Al2ScInN4 (R3m)

This crystal was derived from Y2ScInN4 (R3m; itself made from Y3ScN4 by substitution) by replacing Y by Al.

VASP relaxed the cell in PBEsol, with PBE PAW potentials (N, Al, Sc_sv, In_d), a 520 eV cutoff, Gaussian smearing of 0.02 eV. That geometry also served for r2SCAN (VASP). A copy was also relaxed with the machine-learned potential PET-OMAD-S.

Computing times, on virtual CPUs of a shared server
Method | k-points | One run
PBEsol (VASP) | 9×9×9 | 1.8 min on 2 CPUs
r2SCAN (VASP) | 9×9×9 | 6.4 min on 2 CPUs
PET-OMAD-S | n/a | under 1 s on 1 CPU
One run is the wall time to compute the 8-atom cell from scratch, at fixed geometry with those k-points, plus any analysis of its bands, orbitals and charges, which differs between methods.

In PBEsol, the valence edge lies off the points of symmetry and was only roughly located, which at times puts the hole mass 10% or more off.

The crystal is trigonal (R3m). Its primitive cell in extended XYZ format, in Å:
8
Lattice="1.5287 2.6477 0 -1.5287 2.6477 0 0 -1.7651 9.9927" pbc="T T T"
N 0 1.765 1.157
N 0 0 4.016
N 0 1.765 8.555
N 0 3.53 6.274
Sc 0 3.53 9.867
Al 0 0 7.428
Al 0 1.765 5.111
In 0 3.53 2.56

Sc has 6 N at 2.18 to 2.20 Å; Al has 6 N at 2.08 to 2.11 Å; In has 6 N at 2.26 to 2.29 Å.

Property | Method and value
Band gap (eV) | PBEsol gives 1.50, r2SCAN gives 2.01
Formation energy (eV/atom) | PBEsol gives −1.060, PET-OMAD-S gives −1.062
Volume per atom (Å³) | PBEsol gives 10.11, PET-OMAD-S gives 10.08
Bulk modulus (GPa) | PET-OMAD-S gives 220
Harmonic-mean electron mass (m_e) | PBEsol gives 0.564, r2SCAN gives 0.616
Harmonic-mean hole mass (m_e) | PBEsol gives 0.69, r2SCAN gives 0.71

In PBEsol the gap is indirect; the valence edge is mainly N p; the conduction edge is mainly Sc d.

At 0 K, PET-OMAD-S finds no imaginary vibration in a supercell of 32 atoms.